Tetragonal HfFeIr2Co2AlGa from first principles

This crystal was modelled from HfMnIr2Co2Ga2 (P-4m2) by replacing Mn by Fe, then making a 1 + 1 superlattice of Ga and Al (100) planes.

How was it computed?
Our DFT code relaxed the cell in PBEsol, with our DFT code's soft PAW datasets, plane waves to 420 eV, Gaussian smearing of 0.1 eV. A copy was also relaxed with the hybrid HSE06 (our DFT code) and the machine-learned potential MACE-MPA-0.

Computing times, on virtual CPUs of a shared AMD EPYC server
Method | k-points | One run
PBEsol (our DFT code) | 10×10×6 | 3 min on 1 CPU
r2SCAN (our DFT code) | 10×10×6 | 2.3 min on 1 CPU
HSEsol (our DFT code) | 10×10×6 | 88 s on 16 CPUs
HSE06 (our DFT code) | 10×10×6 | 1.7 min on 16 CPUs
MACE-MPA-0 | n/a | under 1 s on 1 CPU
PBEsol+DMFT (w2dynamics) | 8×8×6 | not given
One run is the wall time to compute the 8-atom cell from scratch, at fixed geometry with those k-points, plus any analysis of its bands, orbitals and charges, which differs between methods. DMFT's k-points and times are for primitive cells, which can have fewer atoms, and one run covers its bands and all the iterations of its loop.

HSE06 tends to make a metal's bands too wide and its moments too large, so a GGA is often nearer to measurement. The density of states is a broadened average over interpolated bands, and can be 20% or more from the value at the Fermi level itself. Bulk HfFeIr2Co2AlGa (1 + 1 superlattice) was computed with parallel spins. At its relaxed geometry under PBEsol, the lower of two antiparallel starts ends within 15 meV per magnetic atom, so the true order is left open.

What does the calculation predict?
Property | PBEsol | HSE06 | MACE-MPA-0
Formation energy (eV/atom) | −0.487 | −0.787 | −0.506
Spin moment per atom (μB) | 0.72 | 0.75 | n/a
Volume per atom (Å³) | 13.53 | 14.02 | 13.96
Bulk modulus (GPa) | n/a | n/a | 211
Density of states within 0.4 eV of E_F (states/eV per atom) | 0.68 | 0.15 | n/a

It has no band gap in PBEsol, and the states at the Fermi level are mainly Co d and Fe d. It has none in HSEsol or HSE06 either. r2SCAN-L in the program VASP has no result, as it failed a test of convergence. Dynamical mean-field theory (PBEsol+DMFT in w2dynamics; U = 7.3 eV and J = 0.88 eV on Co d; U = 6.6 eV and J = 0.82 eV on Fe d) describes the paramagnet at 600 K. Such results depend on U and J. The paramagnet is a bad metal, in which d electrons of Fe scatter too strongly to form quasiparticles, so it has no mass enhancement. It has unscreened d moments of up to 2.6 μB.

What is known of its stability?
At 0 K, MACE-MPA-0 finds no imaginary vibration in a supercell of 64 atoms.

Where are the atoms?
The crystal is tetragonal (P-4m2). Its primitive cell in POSCAR format:
HfFeIr2Co2AlGa
1.0
-4.2606 0 0
0 0 -4.2606
0 -5.964 0
Fe Co Al Ga Hf Ir
1 2 1 1 1 2
Direct
0.5 0.5 0.5
0.5 0 0.2717
0 0.5 0.7283
0.5 0.5 0
0 0 0.5
0 0 0
0.5 0 0.7419
0 0.5 0.2581